Hexagonal Ba5P3 from first principles

This crystal was built from Ba5As3 (P63/mcm) by replacing As by P.

Structure relaxed by r2SCAN in the program VASP. Relaxed separately: PBEsol (GPAW) and the machine-learned potential PET-MAD-S 1.6.

Computing times, on virtual CPUs of a shared Intel Xeon server
Method | k-points | One run
r2SCAN (VASP) | 4×4×4 | not given
r2SCAN (GPAW) | 4×4×4 | 8.1 min on 8 CPUs
PBEsol (GPAW) | 4×4×4 | 2.4 min on 2 CPUs
OFR2 (VASP) | 4×4×4 | not given
PET-MAD-S 1.6 | n/a | under 1 s on 1 CPU
One run is the wall time to compute the 16-atom cell from scratch, at fixed geometry with those k-points, plus any analysis of its bands, orbitals and charges, which differs between methods.

A machine-learned potential finds that this structure, once disturbed, distorts and gains at least 22 meV per atom. The formation energy's elemental references include orthorhombic P. The density of states is a broadened average over interpolated bands, and can be 20% or more from the value at the Fermi level itself. The k-mesh alone can make changes of about 3% in the density of states, so its trend here is hardly resolved.

Formation energy (eV/atom): r2SCAN gives −1.136, PBEsol gives −0.942, PET-MAD-S 1.6 gives −1.175
Volume per atom (Å³): r2SCAN gives 35.84, PBEsol gives 34.37, PET-MAD-S 1.6 gives 35.24
Density of states within 0.4 eV of E_F (states/eV per atom): r2SCAN gives 0.34, PBEsol gives 0.41

It has no band gap in r2SCAN, and the states at the Fermi level are mainly Ba d, P p and Ba p. The hybrid HSE06 in the program VASP has no result, as it failed a test of convergence.

At 0 K, PET-MAD-S 1.6 finds it unstable, with imaginary vibration at the zone centre (down to 26i cm⁻¹).

The crystal is hexagonal (P63/mcm). Its primitive cell in extended XYZ format, in Å:
16
Lattice="-9.2783 0 0 4.6391 -8.0352 0 0 0 7.6909" pbc="T T T"
P -5.64 0 1.923
P -3.638 0 5.768
P -2.82 -4.885 5.768
P -1.819 -3.151 1.923
P 2.82 -4.885 1.923
P 1.819 -3.151 5.768
Ba 0 -5.357 0
Ba -4.639 -2.678 0
Ba -4.639 -2.678 3.845
Ba 0 -5.357 3.845
Ba -2.433 0 1.923
Ba -6.845 0 5.768
Ba -1.216 -2.107 5.768
Ba -3.423 -5.928 1.923
Ba 1.216 -2.107 1.923
Ba 3.423 -5.928 5.768